Relaxed structures: Al4N2PAs

In Al4N2PAs, every Al atom was replaced by Ga or In. Each began in the structure of Al4N2PAs, and the atoms and the lattice relaxed within its symmetry.

Al4N2PAs (R3m), relaxed in r2SCAN+SOC:
{"group": "R3m", "cell": {"a": 3.489, "c": 35.23}, "sites": [["Al", "3a", 0, 0, 0.0099], ["Al", "3a", 0, 0, 0.2419], ["Al", "3a", 0, 0, 0.5068], ["Al", "3a", 0, 0, 0.745], ["As", "3a", 0, 0, 0.3107], ["N", "3a", 0, 0, 0.0635], ["N", "3a", 0, 0, 0.5608], ["P", "3a", 0, 0, 0.8114]]}

Al4N2PAs (R3m), relaxed in HSE06:
{"group": "R3m", "cell": {"a": 3.486, "c": 35.202}, "sites": [["Al", "3a", 0, 0, 0.2552], ["Al", "3a", 0, 0, 0.4931], ["Al", "3a", 0, 0, 0.7581], ["Al", "3a", 0, 0, 0.9901], ["As", "3a", 0, 0, 0.6893], ["N", "3a", 0, 0, 0.4392], ["N", "3a", 0, 0, 0.9365], ["P", "3a", 0, 0, 0.1886]]}

Al4N2PAs (R3m), relaxed in HISS:
{"group": "R3m", "cell": {"a": 3.476, "c": 34.996}, "sites": [["Al", "3a", 0, 0, 0.0095], ["Al", "3a", 0, 0, 0.2423], ["Al", "3a", 0, 0, 0.5069], ["Al", "3a", 0, 0, 0.7448], ["As", "3a", 0, 0, 0.311], ["N", "3a", 0, 0, 0.0633], ["N", "3a", 0, 0, 0.5607], ["P", "3a", 0, 0, 0.8115]]}

Ga4N2PAs (R3m), relaxed in r2SCAN (doubtful: two programs disagree under PBEsol):
{"group": "R3m", "cell": {"a": 3.554, "c": 35.458}, "sites": [["As", "3a", 0, 0, 0.3112], ["Ga", "3a", 0, 0, 0.009], ["Ga", "3a", 0, 0, 0.2422], ["Ga", "3a", 0, 0, 0.5053], ["Ga", "3a", 0, 0, 0.746], ["N", "3a", 0, 0, 0.0637], ["N", "3a", 0, 0, 0.5606], ["P", "3a", 0, 0, 0.8121]]}

Ga4N2PAs (R3m), relaxed in PBEsol (doubtful: two programs disagree under PBEsol):
{"group": "R3m", "cell": {"a": 3.541, "c": 35.544}, "sites": [["As", "3a", 0, 0, 0.3109], ["Ga", "3a", 0, 0, 0.0094], ["Ga", "3a", 0, 0, 0.2418], ["Ga", "3a", 0, 0, 0.5054], ["Ga", "3a", 0, 0, 0.746], ["N", "3a", 0, 0, 0.0639], ["N", "3a", 0, 0, 0.5606], ["P", "3a", 0, 0, 0.8119]]}

Ga4N2PAs (R3m), relaxed in r2SCAN+SOC:
{"group": "R3m", "cell": {"a": 3.554, "c": 35.461}, "sites": [["As", "3a", 0, 0, 0.3112], ["Ga", "3a", 0, 0, 0.009], ["Ga", "3a", 0, 0, 0.2422], ["Ga", "3a", 0, 0, 0.5053], ["Ga", "3a", 0, 0, 0.746], ["N", "3a", 0, 0, 0.0637], ["N", "3a", 0, 0, 0.5606], ["P", "3a", 0, 0, 0.8121]]}

Ga4N2PAs (R3m), relaxed in HSE06:
{"group": "R3m", "cell": {"a": 3.553, "c": 35.545}, "sites": [["As", "3a", 0, 0, 0.3112], ["Ga", "3a", 0, 0, 0.0091], ["Ga", "3a", 0, 0, 0.2422], ["Ga", "3a", 0, 0, 0.5055], ["Ga", "3a", 0, 0, 0.7458], ["N", "3a", 0, 0, 0.0637], ["N", "3a", 0, 0, 0.5606], ["P", "3a", 0, 0, 0.812]]}

Ga4N2PAs (R3m), relaxed in HISS:
{"group": "R3m", "cell": {"a": 3.529, "c": 35.216}, "sites": [["As", "3a", 0, 0, 0.6887], ["Ga", "3a", 0, 0, 0.2542], ["Ga", "3a", 0, 0, 0.4945], ["Ga", "3a", 0, 0, 0.7573], ["Ga", "3a", 0, 0, 0.9913], ["N", "3a", 0, 0, 0.4394], ["N", "3a", 0, 0, 0.9365], ["P", "3a", 0, 0, 0.1881]]}

In4N2PAs (R3m), relaxed in r2SCAN:
{"group": "R3m", "cell": {"a": 3.862, "c": 38.89}, "sites": [["As", "3a", 0, 0, 0.6895], ["In", "3a", 0, 0, 0.2538], ["In", "3a", 0, 0, 0.4948], ["In", "3a", 0, 0, 0.7576], ["In", "3a", 0, 0, 0.9913], ["N", "3a", 0, 0, 0.4388], ["N", "3a", 0, 0, 0.9358], ["P", "3a", 0, 0, 0.1885]]}

In4N2PAs (R3m), relaxed in PBEsol:
{"group": "R3m", "cell": {"a": 3.838, "c": 38.909}, "sites": [["As", "3a", 0, 0, 0.6898], ["In", "3a", 0, 0, 0.2538], ["In", "3a", 0, 0, 0.4946], ["In", "3a", 0, 0, 0.7579], ["In", "3a", 0, 0, 0.9908], ["N", "3a", 0, 0, 0.4388], ["N", "3a", 0, 0, 0.9356], ["P", "3a", 0, 0, 0.1886]]}

In4N2PAs (R3m), relaxed in r2SCAN+SOC:
{"group": "R3m", "cell": {"a": 3.861, "c": 38.883}, "sites": [["As", "3a", 0, 0, 0.6895], ["In", "3a", 0, 0, 0.2538], ["In", "3a", 0, 0, 0.4948], ["In", "3a", 0, 0, 0.7576], ["In", "3a", 0, 0, 0.9913], ["N", "3a", 0, 0, 0.4388], ["N", "3a", 0, 0, 0.9358], ["P", "3a", 0, 0, 0.1885]]}

In4N2PAs (R3m), relaxed in HSE06:
{"group": "R3m", "cell": {"a": 3.853, "c": 38.863}, "sites": [["As", "3a", 0, 0, 0.6895], ["In", "3a", 0, 0, 0.2538], ["In", "3a", 0, 0, 0.4947], ["In", "3a", 0, 0, 0.7575], ["In", "3a", 0, 0, 0.9912], ["N", "3a", 0, 0, 0.4389], ["N", "3a", 0, 0, 0.9359], ["P", "3a", 0, 0, 0.1885]]}

In4N2PAs (R3m), relaxed in HISS:
{"group": "R3m", "cell": {"a": 3.827, "c": 38.518}, "sites": [["As", "3a", 0, 0, 0.3107], ["In", "3a", 0, 0, 0.0085], ["In", "3a", 0, 0, 0.2429], ["In", "3a", 0, 0, 0.5053], ["In", "3a", 0, 0, 0.7461], ["N", "3a", 0, 0, 0.0639], ["N", "3a", 0, 0, 0.5611], ["P", "3a", 0, 0, 0.8115]]}

Ga4N2PAs (R3m), held on the lattice of Al4N2PAs, relaxed in r2SCAN:
{"group": "R3m", "cell": {"a": 3.49, "c": 35.23}, "sites": [["As", "3a", 0, 0, 0.3108], ["Ga", "3a", 0, 0, 0.0092], ["Ga", "3a", 0, 0, 0.2422], ["Ga", "3a", 0, 0, 0.5056], ["Ga", "3a", 0, 0, 0.7459], ["N", "3a", 0, 0, 0.0638], ["N", "3a", 0, 0, 0.5608], ["P", "3a", 0, 0, 0.8117]]}

Ga4N2PAs (R3m), held on the lattice of Al4N2PAs, relaxed in PBEsol:
{"group": "R3m", "cell": {"a": 3.47, "c": 35.399}, "sites": [["As", "3a", 0, 0, 0.6896], ["Ga", "3a", 0, 0, 0.254], ["Ga", "3a", 0, 0, 0.4943], ["Ga", "3a", 0, 0, 0.7582], ["Ga", "3a", 0, 0, 0.9903], ["N", "3a", 0, 0, 0.4392], ["N", "3a", 0, 0, 0.9359], ["P", "3a", 0, 0, 0.1885]]}

Ga4N2PAs (R3m), held on the lattice of Al4N2PAs, relaxed in r2SCAN+SOC:
{"group": "R3m", "cell": {"a": 3.489, "c": 35.23}, "sites": [["As", "3a", 0, 0, 0.3108], ["Ga", "3a", 0, 0, 0.0092], ["Ga", "3a", 0, 0, 0.2422], ["Ga", "3a", 0, 0, 0.5056], ["Ga", "3a", 0, 0, 0.7459], ["N", "3a", 0, 0, 0.0638], ["N", "3a", 0, 0, 0.5608], ["P", "3a", 0, 0, 0.8117]]}

Ga4N2PAs (R3m), held on the lattice of Al4N2PAs, relaxed in HSE06:
{"group": "R3m", "cell": {"a": 3.486, "c": 35.202}, "sites": [["As", "3a", 0, 0, 0.3107], ["Ga", "3a", 0, 0, 0.0093], ["Ga", "3a", 0, 0, 0.2422], ["Ga", "3a", 0, 0, 0.5057], ["Ga", "3a", 0, 0, 0.7458], ["N", "3a", 0, 0, 0.0639], ["N", "3a", 0, 0, 0.5609], ["P", "3a", 0, 0, 0.8116]]}

Ga4N2PAs (R3m), held on the lattice of Al4N2PAs, relaxed in HISS:
{"group": "R3m", "cell": {"a": 3.476, "c": 34.999}, "sites": [["As", "3a", 0, 0, 0.689], ["Ga", "3a", 0, 0, 0.2543], ["Ga", "3a", 0, 0, 0.4943], ["Ga", "3a", 0, 0, 0.7573], ["Ga", "3a", 0, 0, 0.9912], ["N", "3a", 0, 0, 0.4392], ["N", "3a", 0, 0, 0.9364], ["P", "3a", 0, 0, 0.1883]]}
